Relaxed structures: ScMoO4F

One point defect at a time was put into ScMoO4F: O vacancy (site 2 of 3); Sc vacancy; F interstitial. The perfect cell has 28 atoms. Its lattice was held, and the atoms relaxed.

A neutral O vacancy (site 2 of 3) in ScMoO4F (C2/m), 28-atom cell, relaxed in HSE06:
27
Lattice="0 -7.0241 0 -1.1923 3.512 -7.3687 9.1246 0 -1.2839" pbc="T T T"
F 7.039 -3.512 -7.905
F 2.335 0 -7.319
Sc 4.286 0 -6.702
O 3.937 -2.041 -6.599
O 6.409 0 -6.588
O 3.937 2.041 -6.599
Mo 8.151 0 -6.404
Sc -0.151 -3.512 -6.039
O -0.283 -1.439 -5.856
O -0.283 1.439 -5.856
Mo 3.444 -3.512 -5.797
O 8.535 0 -4.696
O 4.104 0 -4.608
O 3.538 -3.512 -4.053
O -0.417 -3.512 -3.969
Mo 4.453 0 -2.893
O 8.284 -4.949 -2.786
O 8.284 -2.075 -2.786
O 6.195 0 -2.686
Sc 8.236 0 -2.597
O 3.769 -5.595 -2.162
Mo -0.155 -3.512 -2.229
O 3.769 -1.43 -2.162
Sc 3.62 -3.512 -1.971
O 1.554 -3.512 -1.942
F 5.573 -3.512 -1.382
F 1.097 0 -0.695

A neutral O vacancy (site 2 of 3) in ScMoO4F (C2/m), 28-atom cell, relaxed in PBEsol:
27
Lattice="0 -7.0214 0 -1.226 3.5107 -7.2943 9.1103 0 -1.2279" pbc="T T T"
F 7.026 -3.511 -7.764
F 2.304 0 -7.185
Sc 4.269 0 -6.623
O 3.881 -2.039 -6.532
O 6.371 0 -6.532
O 3.881 2.039 -6.532
Mo 8.128 0 -6.326
Sc -0.115 -3.511 -6.01
O -0.275 -1.445 -5.835
O -0.275 1.445 -5.835
Mo 3.352 -3.511 -5.737
O 8.503 0 -4.604
O 4.105 0 -4.549
O 3.445 -3.511 -3.986
O -0.383 -3.511 -3.947
Mo 4.434 0 -2.816
O 8.228 -4.957 -2.701
O 8.228 -2.065 -2.701
O 6.182 0 -2.577
Sc 8.225 0 -2.51
Mo -0.17 -3.511 -2.189
O 3.734 -5.58 -2.089
O 3.734 -1.442 -2.089
Sc 3.593 -3.511 -1.902
O 1.544 -3.511 -1.845
F 5.559 -3.511 -1.369
F 1.109 0 -0.741

A neutral O vacancy (site 2 of 3) in ScMoO4F (C2/m), 28-atom cell, relaxed in r2SCAN:
27
Lattice="0 -7.0455 0 -1.3813 3.5228 -7.132 9.077 0 -1.001" pbc="T T T"
F 6.866 -3.523 -7.306
F 2.183 0 -6.853
O 3.878 -2.054 -6.374
Sc 4.194 0 -6.424
O 3.878 2.054 -6.374
O 6.3 0 -6.313
Mo 8.047 0 -6.046
Sc -0.201 -3.523 -5.902
O -0.314 -1.448 -5.764
O -0.314 1.448 -5.764
Mo 3.337 -3.523 -5.579
O 4.004 0 -4.343
O 8.369 0 -4.314
O -0.445 -3.523 -3.831
O 3.401 -3.523 -3.823
Mo 4.294 0 -2.603
O 8.083 -4.968 -2.366
O 8.083 -2.077 -2.366
O 6.037 0 -2.315
Sc 8.083 0 -2.216
Mo -0.273 -3.523 -2.068
O 3.579 -5.608 -1.889
O 3.579 -1.438 -1.889
O 1.43 -3.523 -1.671
Sc 3.487 -3.523 -1.74
F 5.495 -3.523 -1.34
F 1.043 0 -0.792

A neutral F interstitial in ScMoO4F (C2/m), 28-atom cell, spin-polarized, relaxed in HSE06:
{"group": "C2", "cell": {"a": 14.929, "b": 7.024, "c": 9.214, "beta": 91.18}, "sites": [["F", "2a", 0, 0.4715, 0], ["F", "4c", 0.0374, 0.5043, 0.6211], ["F", "4c", 0.0387, 0.0134, 0.1176], ["Mo", "4c", 0.1441, 0.5081, 0.0211], ["Mo", "4c", 0.1511, 0.0048, 0.5155], ["O", "4c", 0.1066, 0.8013, 0.4321], ["O", "4c", 0.1067, 0.2086, 0.432], ["O", "4c", 0.1198, 0.7209, 0.9298], ["O", "4c", 0.1222, 0.0041, 0.6981], ["O", "4c", 0.1251, 0.5091, 0.2067], ["O", "4c", 0.1344, 0.2877, 0.9244], ["O", "4c", 0.2318, 0.5045, 0.4974], ["O", "4c", 0.2365, 0.0118, 0.9803], ["Sc", "4c", 0.0973, 0.5048, 0.4248], ["Sc", "4c", 0.0974, 0.0064, 0.9173]]}

A neutral F interstitial in ScMoO4F (C2/m), 28-atom cell, spin-polarized, relaxed in PBEsol:
{"group": "C2", "cell": {"a": 14.793, "b": 7.021, "c": 9.193, "beta": 91.87}, "sites": [["F", "2a", 0, 0.4951, 0], ["F", "4c", 0.0392, 0.5038, 0.6223], ["F", "4c", 0.041, 0.0127, 0.1184], ["Mo", "4c", 0.1457, 0.5068, 0.0206], ["Mo", "4c", 0.1498, 0.003, 0.5131], ["O", "4c", 0.104, 0.2082, 0.4289], ["O", "4c", 0.1042, 0.7984, 0.4275], ["O", "4c", 0.1206, 0.0018, 0.697], ["O", "4c", 0.1233, 0.7259, 0.9298], ["O", "4c", 0.1272, 0.5019, 0.2082], ["O", "4c", 0.1282, 0.2904, 0.9213], ["O", "4c", 0.2312, 0.5035, 0.4997], ["O", "4c", 0.2336, 0.0097, 0.9816], ["Sc", "4c", 0.0955, 0.0088, 0.9154], ["Sc", "4c", 0.0964, 0.5033, 0.424]]}

A neutral F interstitial in ScMoO4F (C2/m), 28-atom cell, spin-polarized, relaxed in r2SCAN:
{"group": "C2", "cell": {"a": 14.529, "b": 7.046, "c": 9.132, "beta": 94.67}, "sites": [["F", "2a", 0, 0.4487, 0], ["F", "4c", 0.0451, 0.5062, 0.623], ["F", "4c", 0.0467, 0.0264, 0.119], ["Mo", "4c", 0.1446, 0.5084, 0.015], ["Mo", "4c", 0.1464, 0.002, 0.5074], ["O", "4c", 0.0975, 0.2081, 0.4249], ["O", "4c", 0.0985, 0.7997, 0.4174], ["O", "4c", 0.1087, 0.7235, 0.9303], ["O", "4c", 0.1205, 0.9943, 0.6923], ["O", "4c", 0.1321, 0.2931, 0.9063], ["O", "4c", 0.1332, 0.5008, 0.2051], ["O", "4c", 0.2328, 0.5045, 0.5037], ["O", "4c", 0.2332, 0.0187, 0.9913], ["Sc", "4c", 0.0932, 0.0117, 0.9104], ["Sc", "4c", 0.0947, 0.5038, 0.4182]]}
